Relaxed structures: Ti3Nb3Al2C4

Biaxial strain was applied to Ti3Nb3Al2C4 in the (0001) plane. Positive strain is tensile. The atoms and the rest of the lattice relaxed, so that the only stress is the imposed one.

Ti3Nb3Al2C4 (P-3m1), +1% biaxial strain in the (0001) plane, relaxed in PBEsol (VASP):
{"group": "P-3m1", "cell": {"a": 3.114, "c": 18.51}, "sites": [["Al", "2c", 0, 0, 0.2513], ["C", "2d", "1/3", "2/3", 0.0677], ["C", "2d", "1/3", "2/3", 0.428], ["Nb", "1b", 0, 0, 0.5], ["Nb", "2d", "1/3", "2/3", 0.8692], ["Ti", "1a", 0, 0, 0], ["Ti", "2d", "1/3", "2/3", 0.629]]}

Ti3Nb3Al2C4 (P-3m1), +2% biaxial strain in the (0001) plane, relaxed in PBEsol (VASP):
{"group": "P-3m1", "cell": {"a": 3.145, "c": 18.364}, "sites": [["Al", "2c", 0, 0, 0.2512], ["C", "2d", "1/3", "2/3", 0.0678], ["C", "2d", "1/3", "2/3", 0.4281], ["Nb", "1b", 0, 0, 0.5], ["Nb", "2d", "1/3", "2/3", 0.8697], ["Ti", "1a", 0, 0, 0], ["Ti", "2d", "1/3", "2/3", 0.6287]]}

Ti3Nb3Al2C4 (P-3m1), +3% biaxial strain in the (0001) plane, relaxed in PBEsol (VASP):
{"group": "P-3m1", "cell": {"a": 3.176, "c": 18.232}, "sites": [["Al", "2c", 0, 0, 0.2512], ["C", "2d", "1/3", "2/3", 0.0679], ["C", "2d", "1/3", "2/3", 0.4281], ["Nb", "1b", 0, 0, 0.5], ["Nb", "2d", "1/3", "2/3", 0.8701], ["Ti", "1a", 0, 0, 0], ["Ti", "2d", "1/3", "2/3", 0.6284]]}

Ti3Nb3Al2C4 (P-3m1), +3% biaxial strain in the (0001) plane, other dimensions held, relaxed in PBEsol (VASP):
{"group": "P-3m1", "cell": {"a": 3.176, "c": 18.655}, "sites": [["Al", "2c", 0, 0, 0.2507], ["C", "2d", "1/3", "2/3", 0.0675], ["C", "2d", "1/3", "2/3", 0.4289], ["Nb", "1b", 0, 0, 0.5], ["Nb", "2d", "1/3", "2/3", 0.8712], ["Ti", "1a", 0, 0, 0], ["Ti", "2d", "1/3", "2/3", 0.6271]]}
